Relaxed structures: HgSiN2

In HgSiN2 at 10 GPa, every Hg atom was replaced by Zn or Cd. Each began in the structure of HgSiN2, and the atoms and the lattice relaxed at 10 GPa within its symmetry.

ZnSiN2 (P3m1), at 10 GPa, relaxed in PBE:
{"group": "P3m1", "cell": {"a": 3.014, "c": 5.185}, "sites": [["N", "1a", 0, 0, 0.6629], ["N", "1c", "2/3", "1/3", 0.1055], ["Si", "1a", 0, 0, 0.9797], ["Zn", "1c", "2/3", "1/3", 0.5019]]}

CdSiN2 (P3m1), at 10 GPa, relaxed in PBE:
{"group": "P3m1", "cell": {"a": 3.07, "c": 5.708}, "sites": [["Cd", "1c", "2/3", "1/3", 0.485], ["N", "1a", 0, 0, 0.6945], ["N", "1c", "2/3", "1/3", 0.0925], ["Si", "1a", 0, 0, 0.9781]]}
